Relaxed structures: RbLaTiO4

In RbLaTiO4, one O atom in 20 (5-fold site) was replaced by N or P. All runs used one cell of 35 atoms, in which the atoms and the lattice relaxed.

N substituting for O (5-fold site) in RbLaTiO4 (I4mm), 1 in 20, spin-polarized, relaxed in PBEsol (Quantum ESPRESSO):
{"group": "I4", "cell": {"a": 8.25, "c": 16.73}, "sites": [["La", "2a", 0, 0, 0.6171], ["La", "8c", 0.0947, 0.3028, 0.1166], ["N", "2a", 0, 0, 0.8766], ["O", "2a", 0, 0, 0.154], ["O", "4b", 0, 0.5, 0.0161], ["O", "8c", 0.094, 0.3091, 0.6542], ["O", "8c", 0.099, 0.8006, 0.5211], ["O", "8c", 0.1016, 0.2959, 0.3812], ["O", "8c", 0.1022, 0.8003, 0.0192], ["Rb", "2a", 0, 0, 0.3243], ["Rb", "8c", 0.0992, 0.305, 0.8254], ["Ti", "2a", 0, 0, 0.9863], ["Ti", "8c", 0.1006, 0.2984, 0.4845]]}

P substituting for O (5-fold site) in RbLaTiO4 (I4mm), 1 in 20, spin-polarized, relaxed in PBEsol (Quantum ESPRESSO):
{"group": "I4", "cell": {"a": 8.671, "c": 14.783}, "sites": [["La", "2a", 0, 0, 0.6251], ["La", "8c", 0.0867, 0.315, 0.1215], ["O", "2a", 0, 0, 0.1407], ["O", "4b", 0, 0.5, 0.0018], ["O", "8c", 0.0859, 0.3407, 0.6516], ["O", "8c", 0.0979, 0.8013, 0.5251], ["O", "8c", 0.1048, 0.8012, 0.0142], ["O", "8c", 0.1087, 0.2834, 0.3732], ["P", "2a", 0, 0, 0.8282], ["Rb", "2a", 0, 0, 0.3306], ["Rb", "8c", 0.1, 0.3275, 0.8411], ["Ti", "2a", 0, 0, 0.0055], ["Ti", "8c", 0.1045, 0.2963, 0.49]]}
